Relaxed structures from a DFT study of La on Mg's site in MgAl2O4 (Fd-3m)

They can include metastable forms and reference structures, such as a clean host or a free molecule. Learned potentials proposed many of the starting structures, and made any amorphous part.

A periodic cell (Al24LaMg11O48, charge -1), relaxed in DD-RSH-CAM:
84
Lattice="-8.0847 -4.0424 4.0424 -4.0424 4.0424 8.0847 -4.0424 8.0847 -4.0424" pbc="T T T"
Al -4.085 6.003 -1.992
O -5.999 6.134 -1.878
O -9.865 3.803 -0.25
O -4.191 6.132 -0.072
O -5.998 7.934 -0.07
Al -2.103 2.054 -0.039
Al -8.021 3.999 -0.036
Al -6.084 6.043 0.015
O -3.96 1.902 0.107
O -6.171 4.134 0.126
O -7.988 5.921 0.134
Mg -7.051 1.003 0.998
La -11.128 5.054 1.001
Mg -7.093 9.104 0.997
O -3.958 0.111 1.897
O -10.241 1.932 1.887
O -2.151 1.896 1.895
O -7.983 4.148 1.902
O -6.173 5.928 1.923
Al -4.058 2.02 2.022
Al -6.072 4.025 2.029
O -8.232 -0.068 2.086
Al -2.103 -0.037 2.056
O -5.958 2.132 2.135
O -4.173 3.919 2.136
Al -8.023 6.086 2.057
O -8.166 8.005 2.161
O -12.377 3.803 2.262
O -9.867 6.289 2.261
Mg -5.057 -1.022 3.028
Mg -9.095 3.013 3.033
Mg -5.063 7.073 3.026
O -8.34 -1.783 3.788
O -10.041 -0.068 3.896
O -4.17 2.135 3.922
O -5.956 3.921 3.924
Al -8.122 0.065 4.006
Al -6.065 2.018 4.035
Al -4.054 4.032 4.032
O -8.162 6.197 3.966
O -9.967 8.005 3.962
Al -8.081 8.102 4.047
Al -12.164 3.999 4.107
O -10.225 4.148 4.145
O -11.994 5.921 4.14
Al -10.071 6.086 4.105
O -6.181 8.197 4.147
O -6.19 0.106 4.161
O -7.971 1.921 4.157
O -7.965 10.015 4.163
Mg -11.131 9.104 5.035
Mg -11.129 1.003 5.077
Mg -7.078 5.032 5.05
O -7.967 0.106 5.937
O -6.186 1.92 5.942
O -3.926 4.161 5.943
O -7.981 8.197 5.946
O -12.002 4.134 5.957
O -10.205 5.928 5.955
Al -12.113 6.042 6.044
Al -6.081 8.105 6.047
Al -6.036 0.06 6.092
Al -8.092 2.018 6.063
Al -10.099 4.026 6.056
O -14.006 6.134 6.128
O -5.999 6.207 6.129
O -12.198 7.934 6.13
O -9.993 2.132 6.17
O -8.204 3.921 6.172
Mg -9.1 -1.023 7.071
Mg -5.066 3.028 7.062
Mg -9.101 7.074 7.065
O -12.2 6.132 7.937
O -8.206 2.135 7.958
O -9.992 3.919 7.955
Al -14.12 6.002 8.043
Al -10.106 2.02 8.07
Al -8.096 4.032 8.074
O -10.231 0.111 8.169
O -12.02 1.902 8.168
O -6.185 4.162 8.202
Al -10.072 -0.036 10.024
O -10.233 1.896 9.977
Al -12.167 2.053 10.025
